Relaxed structures: BaSrW2O8

In BaSrW2O8, every Sr atom was replaced by Mg, Ca, Cd or Pb. Each began in the structure of BaSrW2O8, and the atoms and the lattice relaxed within its symmetry.

BaSrW2O8 (I-4m2), relaxed in N12 (VASP):
{"group": "I-4m2", "cell": {"a": 7.839, "c": 7.008}, "sites": [["Ba", "2a", 0, 0, 0], ["O", "8i", 0, 0.1812, 0.6528], ["O", "8i", 0, 0.3236, 0.0915], ["Sr", "2d", 0, 0.5, 0.75], ["W", "2b", 0, 0, 0.5], ["W", "2c", 0, 0.5, 0.25]]}

BaSrW2O8 (I-4m2), relaxed in r2SCAN+rVV10 (our DFT code):
{"group": "I-4m2", "cell": {"a": 7.822, "c": 7.001}, "sites": [["Ba", "2a", 0, 0, 0], ["O", "8i", 0, 0.1822, 0.6528], ["O", "8i", 0, 0.3234, 0.0907], ["Sr", "2d", 0, 0.5, 0.75], ["W", "2b", 0, 0, 0.5], ["W", "2c", 0, 0.5, 0.25]]}

BaMgW2O8 (I-4m2), unstable to distortion according to a learned potential, relaxed in PBEsol (our DFT code):
{"group": "I-4m2", "cell": {"a": 7.546, "c": 6.778}, "sites": [["Ba", "2a", 0, 0, 0], ["Mg", "2d", 0, 0.5, 0.75], ["O", "8i", 0, 0.1943, 0.6527], ["O", "8i", 0, 0.3217, 0.0797], ["W", "2b", 0, 0, 0.5], ["W", "2c", 0, 0.5, 0.25]]}

BaMgW2O8 (I-4m2), unstable to distortion according to a learned potential, relaxed in r2SCAN (our DFT code):
{"group": "I-4m2", "cell": {"a": 7.564, "c": 6.828}, "sites": [["Ba", "2a", 0, 0, 0], ["Mg", "2d", 0, 0.5, 0.75], ["O", "8i", 0, 0.1938, 0.651], ["O", "8i", 0, 0.3227, 0.0811], ["W", "2b", 0, 0, 0.5], ["W", "2c", 0, 0.5, 0.25]]}

BaMgW2O8 (I-4m2), unstable to distortion according to a learned potential, relaxed in r2SCAN+rVV10 (our DFT code):
{"group": "I-4m2", "cell": {"a": 7.522, "c": 6.798}, "sites": [["Ba", "2a", 0, 0, 0], ["Mg", "2d", 0, 0.5, 0.75], ["O", "8i", 0, 0.1951, 0.6513], ["O", "8i", 0, 0.3223, 0.0799], ["W", "2b", 0, 0, 0.5], ["W", "2c", 0, 0.5, 0.25]]}

BaCaW2O8 (I-4m2), relaxed in PBEsol (our DFT code):
{"group": "I-4m2", "cell": {"a": 7.72, "c": 6.86}, "sites": [["Ba", "2a", 0, 0, 0], ["Ca", "2d", 0, 0.5, 0.75], ["O", "8i", 0, 0.1867, 0.6541], ["O", "8i", 0, 0.323, 0.0843], ["W", "2b", 0, 0, 0.5], ["W", "2c", 0, 0.5, 0.25]]}

BaCaW2O8 (I-4m2), relaxed in r2SCAN (our DFT code):
{"group": "I-4m2", "cell": {"a": 7.745, "c": 6.918}, "sites": [["Ba", "2a", 0, 0, 0], ["Ca", "2d", 0, 0.5, 0.75], ["O", "8i", 0, 0.1861, 0.6523], ["O", "8i", 0, 0.3239, 0.086], ["W", "2b", 0, 0, 0.5], ["W", "2c", 0, 0.5, 0.25]]}

BaCaW2O8 (I-4m2), relaxed in r2SCAN+rVV10 (our DFT code):
{"group": "I-4m2", "cell": {"a": 7.7, "c": 6.89}, "sites": [["Ba", "2a", 0, 0, 0], ["Ca", "2d", 0, 0.5, 0.75], ["O", "8i", 0, 0.1873, 0.6526], ["O", "8i", 0, 0.3233, 0.0851], ["W", "2b", 0, 0, 0.5], ["W", "2c", 0, 0.5, 0.25]]}

BaCdW2O8 (I-4m2), unstable to distortion according to a learned potential, relaxed in PBEsol (our DFT code):
{"group": "I-4m2", "cell": {"a": 7.617, "c": 6.891}, "sites": [["Ba", "2a", 0, 0, 0], ["Cd", "2d", 0, 0.5, 0.75], ["O", "8i", 0, 0.1903, 0.6528], ["O", "8i", 0, 0.3197, 0.087], ["W", "2b", 0, 0, 0.5], ["W", "2c", 0, 0.5, 0.25]]}

BaCdW2O8 (I-4m2), unstable to distortion according to a learned potential, relaxed in r2SCAN (our DFT code):
{"group": "I-4m2", "cell": {"a": 7.643, "c": 6.935}, "sites": [["Ba", "2a", 0, 0, 0], ["Cd", "2d", 0, 0.5, 0.75], ["O", "8i", 0, 0.1896, 0.6512], ["O", "8i", 0, 0.3211, 0.0877], ["W", "2b", 0, 0, 0.5], ["W", "2c", 0, 0.5, 0.25]]}

BaCdW2O8 (I-4m2), unstable to distortion according to a learned potential, relaxed in r2SCAN+rVV10 (our DFT code):
{"group": "I-4m2", "cell": {"a": 7.6, "c": 6.906}, "sites": [["Ba", "2a", 0, 0, 0], ["Cd", "2d", 0, 0.5, 0.75], ["O", "8i", 0, 0.1908, 0.6515], ["O", "8i", 0, 0.3206, 0.0867], ["W", "2b", 0, 0, 0.5], ["W", "2c", 0, 0.5, 0.25]]}

BaPbW2O8 (I-4m2), relaxed in PBEsol (our DFT code):
{"group": "I-4m2", "cell": {"a": 7.872, "c": 6.991}, "sites": [["Ba", "2a", 0, 0, 0], ["O", "8i", 0, 0.1804, 0.6546], ["O", "8i", 0, 0.3228, 0.0914], ["Pb", "2d", 0, 0.5, 0.75], ["W", "2b", 0, 0, 0.5], ["W", "2c", 0, 0.5, 0.25]]}

BaPbW2O8 (I-4m2), relaxed in r2SCAN (our DFT code):
{"group": "I-4m2", "cell": {"a": 7.892, "c": 7.06}, "sites": [["Ba", "2a", 0, 0, 0], ["O", "8i", 0, 0.1801, 0.6523], ["O", "8i", 0, 0.3236, 0.0933], ["Pb", "2d", 0, 0.5, 0.75], ["W", "2b", 0, 0, 0.5], ["W", "2c", 0, 0.5, 0.25]]}

BaPbW2O8 (I-4m2), relaxed in N12 (VASP):
{"group": "I-4m2", "cell": {"a": 7.868, "c": 7.039}, "sites": [["Ba", "2a", 0, 0, 0], ["O", "8i", 0, 0.1799, 0.6528], ["O", "8i", 0, 0.3231, 0.0936], ["Pb", "2d", 0, 0.5, 0.75], ["W", "2b", 0, 0, 0.5], ["W", "2c", 0, 0.5, 0.25]]}

BaPbW2O8 (I-4m2), relaxed in r2SCAN+rVV10 (our DFT code):
{"group": "I-4m2", "cell": {"a": 7.842, "c": 7.036}, "sites": [["Ba", "2a", 0, 0, 0], ["O", "8i", 0, 0.1812, 0.6527], ["O", "8i", 0, 0.3227, 0.0927], ["Pb", "2d", 0, 0.5, 0.75], ["W", "2b", 0, 0, 0.5], ["W", "2c", 0, 0.5, 0.25]]}

BaCaW2O8 (I-4m2), held on the lattice of BaSrW2O8, relaxed in HSE06 (our DFT code):
{"group": "I-4m2", "cell": {"a": 7.889, "c": 7.041}, "sites": [["Ba", "2a", 0, 0, 0], ["Ca", "2d", 0, 0.5, 0.75], ["O", "8i", 0, 0.1813, 0.6506], ["O", "8i", 0, 0.326, 0.0907], ["W", "2b", 0, 0, 0.5], ["W", "2c", 0, 0.5, 0.25]]}

BaCaW2O8 (I-4m2), held on the lattice of BaSrW2O8, relaxed in PBEsol (our DFT code):
{"group": "I-4m2", "cell": {"a": 7.841, "c": 6.964}, "sites": [["Ba", "2a", 0, 0, 0], ["Ca", "2d", 0, 0.5, 0.75], ["O", "8i", 0, 0.1836, 0.6531], ["O", "8i", 0, 0.3245, 0.0872], ["W", "2b", 0, 0, 0.5], ["W", "2c", 0, 0.5, 0.25]]}

BaCaW2O8 (I-4m2), held on the lattice of BaSrW2O8, relaxed in r2SCAN (our DFT code):
{"group": "I-4m2", "cell": {"a": 7.87, "c": 7.029}, "sites": [["Ba", "2a", 0, 0, 0], ["Ca", "2d", 0, 0.5, 0.75], ["O", "8i", 0, 0.1829, 0.6511], ["O", "8i", 0, 0.3255, 0.089], ["W", "2b", 0, 0, 0.5], ["W", "2c", 0, 0.5, 0.25]]}

BaCaW2O8 (I-4m2), held on the lattice of BaSrW2O8, relaxed in r2SCAN+rVV10 (our DFT code):
{"group": "I-4m2", "cell": {"a": 7.822, "c": 7.002}, "sites": [["Ba", "2a", 0, 0, 0], ["Ca", "2d", 0, 0.5, 0.75], ["O", "8i", 0, 0.1842, 0.6514], ["O", "8i", 0, 0.3247, 0.0882], ["W", "2b", 0, 0, 0.5], ["W", "2c", 0, 0.5, 0.25]]}
